Relaxed structures: Cu2GaBSe4

Films of Cu2GaBSe4 with (100) faces were cut to different thicknesses. Each has the bulk's composition, and bare surfaces. The in-plane lattice was held at the bulk's, and all atoms relaxed.

Cu2GaBSe4 (I-4), relaxed in PBE+D3(BJ) (CP2K):
{"group": "I-4", "cell": {"a": 5.445, "c": 10.472}, "sites": [["B", "2b", 0, 0, 0.5], ["Cu", "2a", 0, 0, 0], ["Cu", "2c", 0, 0.5, 0.25], ["Ga", "2d", 0, 0.5, 0.75], ["Se", "8g", 0.2193, 0.2279, 0.3872]]}

The (100) surface of Cu2GaBSe4 (I-4), 10.8 Å film, relaxed in PBEsol (Quantum ESPRESSO):
32
Lattice="10.4375 0 0 0 5.3844 0 0 0 23.5676" pbc="T T F"
Se 1.227 1.607 6.235
Se 9.227 3.774 6.464
B 0.096 2.602 7.453
Cu 2.138 0.309 7.833
Ga 8.65 4.863 8.401
Se 1.207 3.874 8.846
Cu 5.541 2.466 8.856
Se 9.283 1.65 8.97
Se 6.295 4.538 9.086
Se 3.866 1.043 9.251
Cu 7.656 2.833 10.217
Cu 10.379 5.356 10.275
Ga 2.529 2.7 10.455
B 5.106 0.035 10.573
Se 6.334 1.342 11.629
Se 9.187 3.909 11.796
Se 3.968 4.167 11.772
Se 1.115 1.35 11.939
B 10.324 2.657 12.995
Ga 7.748 5.377 13.113
Cu 5.16 2.721 13.292
Cu 2.437 5.243 13.351
Se 9.085 1.649 14.316
Se 1.076 3.539 14.481
Se 4.064 1.042 14.598
Cu 0.322 0.226 14.712
Se 6.425 4.202 14.722
Ga 3.431 3.214 15.166
Cu 7.357 2.383 15.735
B 5.314 0.09 16.114
Se 4.008 4.303 17.104
Se 6.445 1.085 17.332
